SnPt2WS8 (Cm)

This crystal was derived from SnPt2MoS8 (Cm; itself made from SnS2 by substitution) by replacing Mo by W.

Method
The DFT code relaxed the cell in rVV10, with the DFT code's soft PAW datasets, plane waves to 420 eV, Gaussian smearing of 0.1 eV.

Computing times, on virtual CPUs of a shared Intel Xeon (Granite Rapids) server
Method | k-points | One run
rVV10 | 9×6×9 | 2.3 min on 6 CPUs
HSE06 | 5×3×5 | 5.4 min on 6 CPUs
One run is the wall time to compute the 12-atom cell from scratch, at fixed geometry with those k-points, plus any analysis of its bands, orbitals and charges, which differs between methods.

A machine-learned potential finds that this structure, once disturbed, distorts and gains at least 34 meV per atom. The density of states is a broadened average over interpolated bands, and can be 20% or more from the value at the Fermi level itself. The formation energy's elemental references include the S8 molecule. The geometry comes from the rVV10 functional, which tends to make lattice constants too large, by up to about 3%. A review of the runs doubts the density of states, as the average over energy may be far from the value at the Fermi level itself, and can even change the other way.

Structure
The crystal is monoclinic (Cm). Its primitive cell in fractional coordinates:
a, b, c = 3.581, 6.311, 11.671 Å; α, β, γ = 74.3°, 98.82°, 90°
S 0.8726 0.4444 0.7453
S 0.1217 0.5323 0.2434
S 0.0067 0.9969 0.0134
S 0.2473 0.7326 0.4947
S 0.3771 0.9812 0.7541
S 0.6219 0.0401 0.2438
S 0.5012 0.5022 0.0024
S 0.7511 0.2686 0.5022
W 0.0622 0.2731 0.1245
Sn 0.8123 0.8567 0.6245
Pt 0.312 0.3568 0.6239
Pt 0.564 0.7651 0.1279

Properties
Formation energy (eV/atom): rVV10 gives −0.448
Volume per atom (Å³): rVV10 gives 20.89
Density of states within 0.4 eV of E_F (states/eV per atom): rVV10 gives 0.28

It has no band gap in rVV10, and the states at the Fermi level are mainly W d and S p. The tight-binding model GFN1-xTB has no result, as it relaxes the crystal to another structure.